ScAgSSe (R-3m)

ScAgSSe was modelled from YAgSSe (R-3m) by replacing Y by Sc.

Method
The geometry is from r2SCAN (500 eV cutoff) under symmetry constraints. Values from the hybrid HSE06 and PBEsol follow a separate relaxation.

Computing times, on virtual CPUs of a shared Intel Xeon server
Method | k-points | One run
r2SCAN | 9×9×9 | 1.9 min on 1 CPU
PBEsol | 9×9×9 | 76 s on 1 CPU
HSE06 | 9×9×9 | 62 s on 16 CPUs
One run is the wall time to compute the 8-atom cell from scratch, at fixed geometry with those k-points, plus any analysis of its bands, orbitals and charges, which differs between methods.

The formation energy's elemental references include the S8 molecule.

Structure
The crystal is trigonal (R-3m). Its primitive cell in extended XYZ format, in Å:
8
Lattice="4.2199 0 0 -2.11 -3.6546 0 0 2.4364 -10.9415" pbc="T T T"
S 2.11 -1.218 -0.977
S 0 0 -9.965
Se 2.11 -1.218 -7.501
Se 0 0 -3.44
Sc 2.11 1.218 -9.235
Sc 0 -2.436 -1.706
Ag 2.11 -1.218 -4.72
Ag 0 0 -6.221

Sc has 4 S at 2.54 to 2.68 and 3 Se at 2.99 Å.

Properties
Property | Method and value
Band gap (eV) | r2SCAN gives 1.63, HSE06 gives 2.31, PBEsol gives 1.36
Formation energy (eV/atom) | r2SCAN gives −1.265, HSE06 gives −1.255, PBEsol gives −1.097
Volume per atom (Å³) | r2SCAN gives 21.09, HSE06 gives 21.09, PBEsol gives 20.28
Bulk modulus (GPa) | PBEsol gives 77
Harmonic-mean electron mass (m_e) | r2SCAN gives 0.944
Harmonic-mean hole mass (m_e) | r2SCAN gives 0.90, HSE06 gives 0.86

In r2SCAN the gap is indirect; the valence edge is mainly Se p and S p; the conduction edge is mainly Sc d.

Stability
At 0 K, r2SCAN finds no imaginary vibration at the zone centre, though the machine-learned potential MACE-MPA-0 finds almost no stiffness against one strain.